Relaxed structures from a DFT study of H on N's site in BN (F-43m)

They can include metastable forms and reference structures, such as a clean host or a free molecule. Learned potentials proposed many of the starting structures, and made any amorphous part.

A periodic cell (B140HN139, charge +2), relaxed in r2SCAN:
280
Lattice="0 -10.829 -7.2194 10.829 7.2194 0 7.2194 0 10.829" pbc="T T T"
H 0.878 -9.968 -6.367
N 2.692 -8.136 -6.321
N 9.938 -4.5 -6.319
B 3.622 -9.031 -5.422
B 1.797 -7.207 -5.421
B 5.414 -7.221 -5.417
B 7.216 -5.413 -5.416
B 9.011 -3.603 -5.421
B 10.69 -1.67 -5.279
N 2.694 -9.932 -4.526
N 0.897 -8.135 -4.524
N 4.504 -8.128 -4.518
N 2.7 -6.325 -4.517
N 6.314 -6.317 -4.517
N 4.507 -4.514 -4.513
N 8.126 -4.505 -4.517
N 6.313 -2.706 -4.511
N 9.936 -2.702 -4.522
B 1.798 -9.032 -3.597
B 3.607 -7.222 -3.612
B 7.22 -7.218 -3.613
B 1.802 -5.414 -3.61
B 5.412 -5.414 -3.611
B 9.025 -5.412 -3.613
B 3.607 -3.609 -3.609
B 7.214 -3.608 -3.61
B 10.836 -3.603 -3.596
B 8.997 -1.785 -3.583
B 10.808 0.023 -3.583
N 2.702 -8.129 -2.714
N 6.316 -8.123 -2.711
N 4.509 -6.321 -2.711
N 8.123 -6.314 -2.712
N 2.703 -4.514 -2.707
N 6.315 -4.51 -2.707
N 9.932 -4.506 -2.716
N 4.507 -2.705 -2.704
N 8.119 -2.705 -2.705
N 11.732 -2.707 -2.707
N 6.309 -0.899 -2.702
N 9.921 -0.898 -2.7
N 8.115 0.905 -2.702
N 11.728 0.901 -2.706
B 3.609 -9.027 -1.803
B 5.415 -7.221 -1.807
B 3.608 -5.418 -1.804
B 7.22 -5.413 -1.807
B 10.831 -5.411 -1.806
B 1.803 -3.614 -1.802
B 5.411 -3.609 -1.803
B 9.025 -3.607 -1.802
B 12.636 -3.612 -1.797
B 3.607 -1.804 -1.802
B 7.212 -1.799 -1.798
B 10.827 -1.804 -1.794
B 5.412 0.003 -1.8
B 9.014 0.007 -1.793
B 12.632 -0.004 -1.801
B 7.215 1.807 -1.802
B 10.823 1.806 -1.799
N 4.513 -8.126 -0.904
N 8.123 -8.121 -0.906
N 2.706 -6.321 -0.903
N 6.319 -6.319 -0.903
N 9.929 -6.313 -0.908
N 4.511 -4.515 -0.901
N 8.122 -4.51 -0.904
N 11.733 -4.511 -0.905
N 2.702 -2.703 -0.896
N 6.315 -2.706 -0.9
N 9.927 -2.706 -0.902
N 13.538 -2.71 -0.903
N 0.899 -0.892 -0.891
N 4.504 -0.898 -0.895
N 8.118 -0.901 -0.898
N 11.73 -0.904 -0.902
N 6.313 0.904 -0.9
N 9.924 0.903 -0.9
N 8.118 2.708 -0.902
N 11.73 2.705 -0.901
N 9.924 4.508 -0.904
B 5.417 -9.027 -0.003
B 3.61 -7.224 0.001
B 7.222 -7.221 -0.004
B 5.416 -5.418 0.001
B 9.028 -5.409 -0.006
B 12.635 -5.414 -0.003
B 3.609 -3.616 0.002
B 7.22 -3.609 0.003
B 10.831 -3.607 0.001
B 14.438 -3.615 -0.002
B 1.799 -1.819 0.006
B 5.417 -1.805 0.003
B 9.024 -1.803 0.003
B 12.633 -1.807 0.002
B 3.623 0.006 0.007
B 7.219 0.002 0.004
B 10.827 -0.001 0.003
B 5.421 1.807 -0.001
B 9.021 1.804 0.002
B 12.633 1.799 0.003
B 7.217 3.609 -0.003
B 10.827 3.6 0
B 9.005 5.396 -0.016
N 6.323 -8.128 0.908
N 4.515 -6.323 0.905
N 8.125 -6.317 0.901
N 11.733 -6.314 0.898
N 2.709 -4.516 0.904
N 6.319 -4.516 0.905
N 9.928 -4.509 0.9
N 13.536 -4.513 0.9
N 4.513 -2.71 0.905
N 8.122 -2.706 0.903
N 11.732 -2.708 0.903
N 15.342 -2.71 0.902
N 2.698 -0.893 0.908
N 6.316 -0.903 0.905
N 9.926 -0.902 0.904
N 13.538 -0.907 0.903
N 4.513 0.902 0.904
N 8.12 0.904 0.903
N 11.731 0.899 0.903
N 6.316 2.709 0.9
N 9.926 2.707 0.902
N 8.122 4.514 0.901
N 11.732 4.51 0.902
B 7.225 -9.031 1.791
B 5.417 -7.223 1.807
B 9.041 -7.196 1.781
B 7.223 -5.414 1.807
B 10.834 -5.405 1.797
B 5.421 -3.616 1.81
B 9.025 -3.606 1.804
B 12.633 -3.609 1.803
B 16.224 -3.626 1.785
B 3.635 -1.831 1.824
B 7.222 -1.806 1.808
B 10.828 -1.805 1.806
B 14.436 -1.807 1.807
B 5.424 -0.003 1.808
B 9.024 0 1.806
B 12.634 -0.004 1.807
B 7.221 1.805 1.804
B 10.829 1.801 1.805
B 14.441 1.798 1.808
B 9.025 3.608 1.804
B 12.636 3.598 1.807
B 10.835 5.401 1.798
B 1.934 -0.133 1.933
N 6.329 -9.93 2.719
N 8.126 -8.133 2.718
N 6.324 -6.326 2.713
N 9.93 -6.313 2.703
N 4.517 -4.518 2.71
N 8.124 -4.513 2.708
N 11.731 -4.511 2.706
N 15.337 -4.515 2.704
N 6.319 -2.711 2.711
N 9.926 -2.707 2.708
N 13.535 -2.709 2.708
N 4.517 -0.908 2.712
N 8.122 -0.903 2.708
N 11.731 -0.904 2.708
N 15.348 -0.91 2.713
N 6.317 0.902 2.707
N 9.927 0.902 2.707
N 13.538 0.898 2.71
N 8.122 2.709 2.704
N 11.733 2.706 2.707
N 9.932 4.519 2.701
N 13.542 4.505 2.711
N 11.736 6.328 2.696
B 9.149 -8.9 3.48
B 7.227 -7.207 3.616
B 10.85 -7.197 3.591
B 5.418 -5.416 3.613
B 9.026 -5.405 3.608
B 12.634 -5.41 3.604
B 7.223 -3.61 3.612
B 10.828 -3.607 3.609
B 14.429 -3.611 3.608
B 5.424 -1.814 3.618
B 9.024 -1.805 3.61
B 12.63 -1.805 3.611
B 16.231 -1.812 3.616
B 3.634 -0.02 3.633
B 7.222 -0.002 3.61
B 10.829 0 3.61
B 14.436 -0.003 3.612
B 5.417 1.803 3.607
B 9.026 1.805 3.607
B 12.635 1.802 3.611
B 10.83 3.607 3.607
B 14.447 3.598 3.618
B 12.653 5.389 3.632
N 8.121 -6.316 4.514
N 11.729 -6.317 4.509
N 6.318 -4.515 4.515
N 9.925 -4.513 4.512
N 13.534 -4.512 4.511
N 4.516 -2.714 4.516
N 8.122 -2.709 4.514
N 11.728 -2.707 4.513
N 15.339 -2.707 4.513
N 6.319 -0.906 4.514
N 9.925 -0.903 4.512
N 13.535 -0.903 4.514
N 17.157 -0.914 4.518
N 4.513 0.899 4.511
N 8.122 0.903 4.51
N 11.732 0.902 4.512
N 15.341 0.9 4.515
N 9.929 2.709 4.51
N 13.539 2.704 4.515
N 11.733 4.513 4.51
N 13.541 6.312 4.516
B 7.218 -5.407 5.418
B 10.826 -5.413 5.413
B 5.416 -3.615 5.418
B 9.023 -3.608 5.415
B 12.628 -3.608 5.415
B 7.221 -1.808 5.415
B 10.826 -1.803 5.415
B 14.427 -1.803 5.418
B 5.419 -0.007 5.416
B 9.025 0 5.411
B 12.63 0.001 5.416
B 16.218 0.023 5.434
B 7.221 1.804 5.409
B 10.831 1.805 5.411
B 14.435 1.805 5.42
B 9.026 3.612 5.408
B 12.637 3.607 5.416
B 14.446 5.405 5.421
N 8.12 -4.513 6.319
N 6.316 -2.711 6.318
N 9.923 -2.707 6.32
N 8.121 -0.903 6.317
N 11.727 -0.9 6.32
N 15.334 -0.898 6.323
N 6.317 0.901 6.315
N 9.926 0.904 6.316
N 13.532 0.905 6.321
N 17.141 0.906 6.322
N 11.733 2.71 6.314
N 15.338 2.706 6.32
N 13.537 4.51 6.317
N 15.343 6.312 6.317
B 7.215 -3.613 7.219
B 9.023 -1.804 7.218
B 12.628 -1.803 7.222
B 7.218 -0.003 7.21
B 10.826 0.002 7.218
B 14.427 0.007 7.229
B 9.026 1.807 7.208
B 12.633 1.809 7.218
B 16.234 1.81 7.228
B 10.835 3.617 7.209
B 14.436 3.608 7.22
B 16.24 5.406 7.215
N 8.12 -2.708 8.123
N 6.315 -0.906 8.119
N 9.92 -0.897 8.129
N 8.121 0.902 8.119
N 11.728 0.905 8.124
N 9.93 2.712 8.117
N 13.535 2.709 8.122
N 17.142 2.706 8.124
N 15.338 4.509 8.121
B 7.204 -1.826 9.005
B 9.017 0.005 9.011
B 10.85 1.823 9.002
B 12.638 3.616 9.016
B 16.235 3.604 9.021
B 14.432 5.41 9.017
N 9.915 0.906 9.938
N 11.733 2.712 9.923
N 13.535 4.513 9.924
B 17.944 7.114 10.724

A periodic cell (B140HN139), relaxed in r2SCAN:
280
Lattice="0 -10.829 -7.2194 10.829 7.2194 0 7.2194 0 10.829" pbc="T T T"
N 2.664 -8.152 -6.315
N 9.958 -4.469 -6.314
H 1.293 -10.338 -5.946
B 10.773 -1.748 -5.487
B 3.6 -9.051 -5.403
B 1.795 -7.228 -5.423
B 5.411 -7.224 -5.414
B 7.223 -5.412 -5.415
B 9.034 -3.601 -5.423
N 0.903 -8.152 -4.556
N 9.959 -2.709 -4.557
N 2.762 -9.958 -4.459
N 4.51 -8.128 -4.515
N 2.701 -6.324 -4.517
N 6.318 -6.318 -4.515
N 4.51 -4.514 -4.514
N 8.129 -4.508 -4.519
N 6.316 -2.707 -4.513
B 1.815 -9.051 -3.623
B 3.607 -7.226 -3.615
B 7.223 -7.218 -3.612
B 1.805 -5.417 -3.613
B 5.415 -5.415 -3.614
B 9.032 -5.412 -3.614
B 3.608 -3.61 -3.609
B 7.225 -3.609 -3.617
B 10.856 -3.621 -3.621
B 5.413 -1.806 -3.608
B 9.037 -1.804 -3.623
B 10.828 -0.012 -3.623
N 2.705 -8.128 -2.715
N 6.32 -8.121 -2.709
N 4.511 -6.32 -2.713
N 8.127 -6.315 -2.712
N 2.706 -4.512 -2.708
N 6.319 -4.511 -2.714
N 9.934 -4.511 -2.713
N 4.51 -2.707 -2.706
N 8.132 -2.708 -2.719
N 11.74 -2.715 -2.712
N 6.316 -0.904 -2.705
N 9.933 -0.908 -2.716
N 8.122 0.9 -2.704
N 11.731 0.894 -2.717
B 3.612 -9.028 -1.807
B 5.415 -7.219 -1.81
B 3.61 -5.416 -1.81
B 7.223 -5.412 -1.813
B 10.834 -5.42 -1.802
B 1.806 -3.607 -1.8
B 5.417 -3.609 -1.809
B 9.031 -3.611 -1.812
B 12.642 -3.618 -1.803
B 3.607 -1.803 -1.798
B 7.226 -1.805 -1.809
B 10.836 -1.812 -1.811
B 5.411 -0.002 -1.798
B 9.027 -0.003 -1.807
B 12.634 -0.006 -1.812
B 7.218 1.802 -1.799
B 10.831 1.803 -1.807
N 4.51 -8.12 -0.908
N 8.123 -8.12 -0.905
N 2.706 -6.319 -0.908
N 6.318 -6.313 -0.911
N 9.928 -6.319 -0.902
N 4.513 -4.513 -0.908
N 8.127 -4.512 -0.909
N 11.736 -4.517 -0.9
N 2.705 -2.705 -0.897
N 6.322 -2.708 -0.908
N 9.932 -2.71 -0.906
N 13.539 -2.712 -0.902
N 0.904 -0.859 -0.868
N 4.51 -0.901 -0.897
N 8.126 -0.904 -0.904
N 11.733 -0.906 -0.907
N 6.315 0.899 -0.896
N 9.929 0.901 -0.904
N 8.123 2.707 -0.899
N 11.733 2.707 -0.901
N 9.932 4.52 -0.895
B 5.41 -9.021 -0.008
B 3.607 -7.219 -0.006
B 7.217 -7.213 -0.011
B 5.416 -5.413 -0.007
B 9.027 -5.412 -0.005
B 12.636 -5.42 0.005
B 3.615 -3.613 0
B 7.226 -3.609 -0.007
B 10.833 -3.613 -0.001
B 14.438 -3.613 0
B 1.818 -1.797 0.027
B 5.42 -1.809 0.001
B 9.029 -1.807 -0.003
B 12.633 -1.809 -0.004
B 3.601 -0.013 0.028
B 7.222 -0.002 0.003
B 10.831 -0.002 -0.003
B 5.411 1.799 0.009
B 9.027 1.805 0.002
B 12.635 1.803 -0.002
B 7.222 3.611 0.003
B 10.836 3.614 0.006
B 9.035 5.426 0
N 6.308 -8.111 0.888
N 4.508 -6.313 0.894
N 8.121 -6.309 0.892
N 11.731 -6.321 0.907
N 2.71 -4.514 0.902
N 6.324 -4.514 0.895
N 9.93 -4.513 0.902
N 13.537 -4.516 0.906
N 4.535 -2.729 0.904
N 8.127 -2.709 0.9
N 11.732 -2.71 0.903
N 15.333 -2.704 0.894
N 2.769 -0.965 0.933
N 6.321 -0.907 0.905
N 9.93 -0.905 0.901
N 13.532 -0.903 0.897
N 4.509 0.894 0.911
N 8.126 0.901 0.904
N 11.732 0.901 0.901
N 6.318 2.705 0.905
N 9.931 2.709 0.904
N 8.13 4.521 0.903
N 11.739 4.515 0.91
B 7.202 -9.006 1.783
B 5.405 -7.211 1.794
B 9.019 -7.205 1.79
B 3.609 -5.415 1.804
B 7.22 -5.409 1.797
B 10.829 -5.417 1.806
B 5.427 -3.62 1.804
B 9.028 -3.61 1.803
B 12.633 -3.612 1.806
B 16.228 -3.604 1.791
B 3.647 -1.841 1.815
B 7.225 -1.808 1.806
B 10.83 -1.806 1.805
B 14.43 -1.802 1.799
B 5.42 -0.008 1.813
B 9.027 -0.002 1.805
B 12.633 0 1.803
B 7.222 1.803 1.807
B 10.832 1.804 1.806
B 9.03 3.613 1.806
B 12.642 3.606 1.811
B 10.856 5.423 1.818
B 1.932 -0.132 1.926
N 6.286 -9.902 2.677
N 8.097 -8.09 2.676
N 6.308 -6.306 2.695
N 9.922 -6.32 2.707
N 4.515 -4.517 2.709
N 8.125 -4.513 2.705
N 11.73 -4.515 2.709
N 15.342 -4.508 2.708
N 6.327 -2.714 2.71
N 9.929 -2.709 2.708
N 13.533 -2.707 2.706
N 4.536 -0.92 2.724
N 8.126 -0.905 2.709
N 11.731 -0.903 2.708
N 15.327 -0.892 2.696
N 6.322 0.899 2.71
N 9.929 0.901 2.708
N 13.533 0.904 2.707
N 8.125 2.708 2.707
N 11.734 2.705 2.711
N 9.933 4.514 2.706
N 13.552 4.489 2.723
N 11.762 6.258 2.764
B 7.16 -10.762 3.556
B 8.955 -8.964 3.557
B 7.201 -7.197 3.591
B 10.817 -7.231 3.61
B 5.411 -5.411 3.608
B 9.022 -5.414 3.609
B 12.631 -5.419 3.611
B 7.224 -3.613 3.611
B 10.829 -3.612 3.611
B 14.436 -3.607 3.609
B 5.428 -1.814 3.619
B 9.027 -1.807 3.612
B 12.632 -1.805 3.61
B 16.22 -1.787 3.592
B 3.643 -0.012 3.642
B 7.224 -0.003 3.613
B 10.829 -0.002 3.611
B 14.43 0.004 3.608
B 5.419 1.801 3.612
B 9.026 1.804 3.61
B 12.633 1.803 3.614
B 10.833 3.605 3.615
B 14.445 3.599 3.62
B 12.645 5.38 3.644
N 8.115 -6.315 4.506
N 11.722 -6.326 4.513
N 6.318 -4.513 4.514
N 9.925 -4.514 4.513
N 13.535 -4.513 4.512
N 4.521 -2.716 4.523
N 8.125 -2.709 4.515
N 11.73 -2.708 4.514
N 15.339 -2.701 4.505
N 6.327 -0.907 4.52
N 9.927 -0.903 4.515
N 13.532 -0.902 4.513
N 17.114 -0.871 4.487
N 4.533 0.898 4.53
N 8.124 0.902 4.514
N 11.73 0.9 4.516
N 15.333 0.908 4.512
N 9.927 2.704 4.514
N 13.537 2.699 4.522
N 11.736 4.49 4.534
N 13.553 6.3 4.534
B 7.219 -5.414 5.413
B 10.824 -5.419 5.414
B 5.419 -3.614 5.422
B 9.024 -3.61 5.417
B 12.632 -3.611 5.414
B 7.225 -1.807 5.421
B 10.827 -1.805 5.418
B 14.436 -1.805 5.412
B 5.426 -0.003 5.424
B 9.025 0 5.418
B 12.63 -0.002 5.419
B 16.228 0.013 5.41
B 7.222 1.806 5.414
B 10.828 1.801 5.42
B 14.435 1.802 5.421
B 9.026 3.61 5.412
B 12.635 3.597 5.428
B 14.447 5.404 5.428
N 8.121 -4.512 6.319
N 6.321 -2.708 6.325
N 9.925 -2.706 6.322
N 8.124 -0.901 6.323
N 11.728 -0.903 6.323
N 15.341 -0.903 6.313
N 6.321 0.903 6.32
N 9.925 0.902 6.322
N 13.532 0.897 6.324
N 17.145 0.901 6.314
N 11.73 2.699 6.328
N 15.342 2.704 6.324
N 13.539 4.503 6.329
N 15.348 6.312 6.326
B 7.221 -3.608 7.226
B 9.025 -1.8 7.227
B 7.22 0.003 7.222
B 10.823 -0.002 7.228
B 14.438 -0.002 7.223
B 9.021 1.806 7.22
B 12.63 1.8 7.229
B 16.244 1.802 7.223
B 10.829 3.606 7.224
B 14.439 3.604 7.228
B 16.247 5.412 7.227
N 8.123 -2.699 8.133
N 6.318 -0.898 8.128
N 9.921 -0.898 8.134
N 8.115 0.909 8.122
N 11.721 0.9 8.134
N 9.921 2.706 8.126
N 13.533 2.703 8.131
N 17.147 2.707 8.126
N 15.343 4.51 8.129
B 7.219 -1.793 9.038
B 9.014 0.01 9.038
B 10.816 1.804 9.04
B 12.631 3.606 9.031
B 16.246 3.611 9.03
B 14.439 5.412 9.028
N 11.722 2.7 9.935
N 13.535 4.51 9.93
N 9.882 0.9 9.962

A periodic cell (B140HN139, charge -2), relaxed in r2SCAN:
280
Lattice="0 -10.829 -7.2194 10.829 7.2194 0 7.2194 0 10.829" pbc="T T T"
B 0.942 -9.862 -6.253
N 2.717 -8.112 -6.325
N 9.896 -4.559 -6.234
B 3.592 -9.032 -5.42
B 1.798 -7.233 -5.42
B 5.412 -7.223 -5.413
B 7.225 -5.416 -5.407
B 9.055 -3.63 -5.424
B 10.757 -1.784 -5.394
N 2.716 -9.935 -4.501
N 0.895 -8.1 -4.492
N 4.509 -8.125 -4.512
N 2.708 -6.317 -4.515
N 6.312 -6.322 -4.508
N 4.514 -4.513 -4.514
N 8.104 -4.519 -4.491
N 6.319 -2.708 -4.513
N 9.886 -2.703 -4.473
B 1.796 -9.028 -3.623
B 3.605 -7.223 -3.614
B 7.216 -7.222 -3.606
B 1.807 -5.418 -3.613
B 5.414 -5.418 -3.61
B 9.019 -5.419 -3.607
B 3.615 -3.613 -3.613
B 7.219 -3.616 -3.608
B 10.823 -3.612 -3.62
B 5.422 -1.808 -3.616
B 9.014 -1.814 -3.603
B 10.83 0.004 -3.607
N 2.705 -8.121 -2.708
N 6.314 -8.125 -2.705
N 4.51 -6.319 -2.711
N 8.116 -6.323 -2.7
N 2.712 -4.516 -2.712
N 6.31 -4.513 -2.704
N 9.921 -4.516 -2.699
N 4.518 -2.711 -2.713
N 8.108 -2.706 -2.693
N 11.728 -2.707 -2.707
N 6.318 -0.903 -2.708
N 9.921 -0.898 -2.7
N 8.122 0.905 -2.705
N 11.731 0.911 -2.701
B 3.606 -9.022 -1.807
B 5.411 -7.219 -1.806
B 3.611 -5.417 -1.808
B 7.216 -5.415 -1.807
B 10.827 -5.415 -1.803
B 1.812 -3.614 -1.809
B 5.414 -3.613 -1.806
B 9.022 -3.611 -1.807
B 12.632 -3.607 -1.809
B 3.617 -1.81 -1.81
B 7.217 -1.807 -1.802
B 10.828 -1.804 -1.81
B 5.417 -0.002 -1.807
B 9.025 0.001 -1.804
B 12.633 0.002 -1.808
B 7.224 1.809 -1.802
B 10.831 1.811 -1.802
N 0.976 -0.956 -0.957
N 4.507 -8.118 -0.909
N 8.121 -8.122 -0.904
N 2.706 -6.314 -0.905
N 6.315 -6.311 -0.91
N 9.927 -6.317 -0.901
N 4.514 -4.516 -0.905
N 8.12 -4.509 -0.903
N 11.733 -4.511 -0.899
N 2.723 -2.723 -0.909
N 6.315 -2.709 -0.9
N 9.926 -2.706 -0.901
N 13.533 -2.705 -0.905
N 4.518 -0.908 -0.907
N 8.12 -0.901 -0.898
N 11.729 -0.9 -0.903
N 6.319 0.903 -0.902
N 9.926 0.905 -0.899
N 8.125 2.71 -0.898
N 11.735 2.709 -0.902
N 9.941 4.52 -0.896
B 5.412 -9.016 0.003
B 3.608 -7.216 -0.003
B 7.213 -7.214 -0.005
B 5.414 -5.416 -0.003
B 9.023 -5.411 -0.004
B 12.639 -5.41 0.005
B 3.615 -3.616 -0.003
B 7.219 -3.611 -0.001
B 10.831 -3.608 -0.001
B 14.444 -3.6 0.005
B 1.824 -1.818 0.004
B 5.414 -1.809 -0.001
B 9.025 -1.804 -0.001
B 12.635 -1.801 -0.003
B 3.598 -0.005 -0.005
B 7.218 0.001 0.001
B 10.829 0.003 -0.001
B 5.409 1.803 0.001
B 9.026 1.81 0.004
B 12.633 1.808 -0.001
B 7.224 3.615 0.01
B 10.834 3.622 0.005
B 9.064 5.456 0.045
N 6.312 -8.097 0.878
N 4.506 -6.309 0.896
N 8.123 -6.302 0.888
N 11.735 -6.314 0.903
N 2.707 -4.512 0.902
N 6.319 -4.513 0.9
N 9.929 -4.508 0.902
N 13.542 -4.507 0.907
N 4.525 -2.721 0.903
N 8.122 -2.707 0.903
N 11.733 -2.704 0.902
N 15.333 -2.699 0.891
N 2.74 -0.948 0.904
N 6.317 -0.904 0.903
N 9.927 -0.901 0.904
N 13.531 -0.896 0.897
N 4.507 0.897 0.9
N 8.121 0.903 0.905
N 11.729 0.904 0.902
N 6.313 2.703 0.904
N 9.927 2.708 0.906
N 8.114 4.501 0.911
N 11.735 4.509 0.904
B 7.196 -9.022 1.822
B 5.41 -7.217 1.799
B 9.015 -7.21 1.793
B 3.607 -5.412 1.802
B 7.218 -5.416 1.801
B 10.832 -5.413 1.806
B 5.418 -3.615 1.803
B 9.025 -3.611 1.805
B 12.643 -3.605 1.808
B 16.284 -3.566 1.846
B 3.617 -1.818 1.8
B 7.219 -1.806 1.805
B 10.832 -1.804 1.804
B 14.445 -1.796 1.803
B 1.8 -0.076 1.816
B 5.407 -0.002 1.805
B 9.024 0.002 1.805
B 12.634 0.004 1.802
B 7.215 1.805 1.808
B 10.828 1.81 1.805
B 9.022 3.613 1.814
B 12.629 3.615 1.805
B 10.805 5.433 1.808
N 6.287 -9.844 2.66
N 8.123 -8.081 2.663
N 6.313 -6.309 2.701
N 9.93 -6.311 2.701
N 4.512 -4.511 2.707
N 8.123 -4.511 2.705
N 11.735 -4.509 2.707
N 15.357 -4.498 2.721
N 6.32 -2.708 2.708
N 9.928 -2.706 2.706
N 13.539 -2.702 2.707
N 4.516 -0.908 2.71
N 8.123 -0.903 2.707
N 11.732 -0.9 2.706
N 15.324 -0.88 2.7
N 6.315 0.899 2.709
N 9.927 0.901 2.709
N 13.53 0.91 2.705
N 8.117 2.699 2.713
N 11.729 2.705 2.711
N 9.92 4.487 2.734
N 13.539 4.504 2.713
N 11.732 6.273 2.749
B 9.02 -9.014 3.533
B 7.215 -7.23 3.606
B 10.829 -7.22 3.61
B 5.413 -5.414 3.607
B 9.024 -5.421 3.608
B 12.643 -5.411 3.613
B 7.221 -3.612 3.609
B 10.833 -3.611 3.608
B 14.461 -3.603 3.616
B 5.414 -1.805 3.611
B 9.026 -1.806 3.61
B 12.642 -1.805 3.607
B 16.275 -1.814 3.59
B 3.607 0.001 3.611
B 7.217 -0.001 3.612
B 10.832 0 3.61
B 14.439 0.005 3.602
B 5.41 1.803 3.611
B 9.022 1.803 3.614
B 12.632 1.809 3.609
B 10.823 3.606 3.618
B 14.437 3.61 3.61
B 12.623 5.404 3.621
N 8.121 -6.317 4.509
N 11.737 -6.314 4.511
N 6.318 -4.51 4.512
N 9.929 -4.513 4.509
N 13.54 -4.511 4.515
N 4.514 -2.707 4.515
N 8.124 -2.708 4.511
N 11.735 -2.708 4.509
N 15.348 -2.706 4.511
N 6.319 -0.904 4.514
N 9.929 -0.904 4.511
N 13.538 -0.9 4.508
N 17.107 -0.862 4.514
N 4.516 0.901 4.518
N 8.121 0.899 4.513
N 11.733 0.902 4.513
N 15.33 0.919 4.511
N 9.926 2.698 4.521
N 13.535 2.71 4.516
N 11.731 4.5 4.53
N 13.539 6.313 4.52
B 7.22 -5.42 5.412
B 10.831 -5.418 5.413
B 5.417 -3.607 5.417
B 9.028 -3.614 5.412
B 12.642 -3.611 5.412
B 7.223 -1.804 5.417
B 10.836 -1.808 5.41
B 14.455 -1.811 5.406
B 5.417 0.003 5.421
B 9.026 -0.002 5.416
B 12.642 -0.002 5.41
B 16.234 0.009 5.404
B 7.218 1.804 5.419
B 10.829 1.801 5.419
B 14.439 1.81 5.413
B 9.022 3.606 5.418
B 12.634 3.609 5.421
B 14.441 5.419 5.419
N 8.124 -4.515 6.312
N 6.321 -2.705 6.319
N 9.933 -2.711 6.31
N 8.128 -0.905 6.315
N 11.738 -0.904 6.31
N 15.335 -0.898 6.32
N 6.319 0.904 6.319
N 9.93 0.899 6.316
N 13.539 0.906 6.315
N 17.142 0.912 6.321
N 11.735 2.705 6.319
N 15.343 2.714 6.321
N 13.541 4.515 6.324
N 15.346 6.32 6.322
B 7.225 -3.612 7.216
B 9.033 -1.809 7.213
B 7.225 0.005 7.231
B 10.839 -0.003 7.213
B 14.442 -0.002 7.216
B 9.021 1.804 7.225
B 12.641 1.805 7.218
B 16.247 1.809 7.222
B 10.829 3.609 7.22
B 14.446 3.618 7.227
B 16.253 5.427 7.232
N 8.131 -2.719 8.109
N 6.332 -0.897 8.128
N 9.944 -0.91 8.104
N 8.128 0.902 8.118
N 11.747 0.902 8.11
N 9.932 2.711 8.113
N 13.543 2.711 8.124
N 17.149 2.712 8.125
N 15.35 4.521 8.13
B 7.236 -1.813 9.016
B 9.046 0.002 9.009
B 10.84 1.8 9.012
B 12.64 3.615 9.028
B 16.254 3.623 9.037
B 14.459 5.431 9.041
N 9.961 0.903 9.881
N 11.739 2.71 9.923
N 13.543 4.517 9.93
H 7.517 -0.389 10.427
